Relaxed structures: RuNiGe2

Films of RuNiGe2 with (100) faces were cut to different thicknesses. Each has the bulk's composition, and bare surfaces. Indices refer to the conventional cell of the ordered crystal (Pmn21). The in-plane lattice was held at the bulk's, and all atoms relaxed.

RuNiGe2 (Pmn21), relaxed in PBEsol (Quantum ESPRESSO):
{"group": "Pmn2_1", "cell": {"a": 3.137, "b": 5.593, "c": 6.328}, "sites": [["Ge", "2a", 0, 0.4353, 0.0635], ["Ge", "2a", 0, 0.9499, 0.4356], ["Ni", "2a", 0, 0.75, 0.8027], ["Ru", "2a", 0, 0.2555, 0.6982]]}

The (100) surface of RuNiGe2 (Pmn21), 4.7 Å film, relaxed in PBEsol (Quantum ESPRESSO):
12
Lattice="5.5914 0 0 0 6.3275 0 0 0 16.14" pbc="T T F"
Ge 5.261 0.291 6.52
Ge 2.509 2.876 6.513
Ru 1.439 5.031 6.598
Ni 4.241 4.468 6.721
Ni 1.329 1.279 8.07
Ru 4.122 1.876 8.07
Ge 0.322 3.501 8.07
Ge 3.064 5.977 8.07
Ni 4.241 4.468 9.419
Ru 1.439 5.031 9.542
Ge 5.261 0.291 9.621
Ge 2.509 2.876 9.627

The (100) surface of RuNiGe2 (Pmn21), 6.3 Å film, relaxed in PBEsol (Quantum ESPRESSO):
16
Lattice="5.5914 0 0 0 6.3275 0 0 0 17.7101" pbc="T T F"
Ge 5.231 0.251 6.542
Ge 2.497 2.862 6.515
Ru 1.476 5.047 6.636
Ni 4.203 4.467 6.749
Ni 1.349 1.273 8.016
Ru 4.16 1.894 7.999
Ge 0.299 3.546 8.043
Ge 3.098 5.97 8.115
Ge 2.493 2.806 9.595
Ge 5.292 0.382 9.667
Ni 4.243 4.437 9.694
Ru 1.431 5.058 9.712
Ni 1.388 1.303 10.961
Ru 4.115 1.883 11.074
Ge 0.36 3.415 11.169
Ge 3.094 6.026 11.195

The (100) surface of RuNiGe2 (Pmn21), 7.9 Å film, relaxed in PBEsol (Quantum ESPRESSO):
20
Lattice="5.5914 0 0 0 6.3275 0 0 0 19.2801" pbc="T T F"
Ge 5.23 0.253 6.546
Ge 2.502 2.863 6.49
Ru 1.481 5.048 6.638
Ni 4.214 4.46 6.762
Ni 1.354 1.272 7.996
Ru 4.145 1.915 8.033
Ge 0.319 3.529 8.044
Ge 3.109 5.979 8.107
Ge 5.328 0.424 9.64
Ge 2.431 2.745 9.64
Ni 4.214 4.404 9.64
Ru 1.42 5.064 9.64
Ru 4.145 1.915 11.247
Ge 0.319 3.529 11.236
Ge 3.109 5.979 11.173
Ni 1.354 1.272 11.284
Ni 4.214 4.46 12.518
Ru 1.481 5.048 12.642
Ge 5.23 0.253 12.735
Ge 2.502 2.863 12.791

The (100) surface of RuNiGe2 (Pmn21), 9.4 Å film, relaxed in PBEsol (Quantum ESPRESSO):
24
Lattice="5.5914 0 0 0 6.3275 0 0 0 20.8501" pbc="T T F"
Ge 2.515 2.873 6.496
Ge 5.223 0.26 6.552
Ru 1.471 5.054 6.625
Ni 4.219 4.459 6.763
Ni 1.362 1.278 7.98
Ge 0.325 3.532 8.039
Ru 4.146 1.911 8.054
Ge 3.099 5.98 8.09
Ge 5.339 0.415 9.634
Ge 2.42 2.742 9.636
Ni 4.204 4.4 9.61
Ru 1.431 5.061 9.668
Ni 1.387 1.236 11.24
Ru 4.161 1.897 11.182
Ge 0.252 3.579 11.216
Ge 3.171 5.906 11.215
Ge 5.267 0.369 12.811
Ge 2.492 2.816 12.76
Ru 1.445 5.074 12.796
Ni 4.229 4.442 12.87
Ni 1.373 1.295 14.087
Ru 4.121 1.89 14.225
Ge 0.368 3.424 14.298
Ge 3.076 6.037 14.354
